Orthorhombic Pt4Ni2Ge2Si from first principles

The starting structure is that of Pt2Ge (P-62m), with 1/3 of the Pt replaced by Ni and 1/3 of the Ge replaced by Si in one ordered arrangement.

Method
We optimised the atoms and lattice with plane-wave PBEsol in VASP, keeping the symmetry. For comparison we relaxed it with the machine-learned potential PET-OMat-S.

Computing times, on virtual CPUs of a shared server
Method | k-points | One run
PBEsol (VASP) | 9×6×6 | 3.6 min on 1 CPU
rSCAN (VASP) | 9×6×6 | 3.3 min on 6 CPUs
PET-OMat-S | n/a | under 1 s on 1 CPU
One run is the wall time to compute the 9-atom cell from scratch, at fixed geometry with those k-points, plus any analysis of its bands, orbitals and charges, which differs between methods.

The density of states is a broadened average over interpolated bands, and can be 20% or more from the value at the Fermi level itself. The properties listed below are for a state with no moment on Ni.

Properties
Method | Formation energy (eV/atom) | Volume per atom (Å³) | Bulk modulus (GPa) | Density of states at E_F (states/eV per atom)
PBEsol | −0.486 | 13.95 | n/a | 0.24
PET-OMat-S | −0.448 | 14.51 | 172 | n/a

It has no band gap in PBEsol, and the states at the Fermi level are mainly Ni d and Pt d.

Stability
At 0 K, PET-OMat-S finds no imaginary vibration in a supercell of 72 atoms.

Structure
The crystal is orthorhombic (Amm2). Its primitive cell in extended XYZ format, in Å:
9
Lattice="-3.5098 0 0 0 -5.5464 3.2237 0 5.5464 3.2237" pbc="T T T"
Si -1.755 0 0.025
Ni -1.755 0 2.506
Ni 0 0 4.855
Ge 0 1.725 3.263
Ge 0 -1.725 3.263
Pt -1.755 -1.992 5.074
Pt -1.755 1.992 5.074
Pt 0 -1.462 0.865
Pt 0 1.462 0.865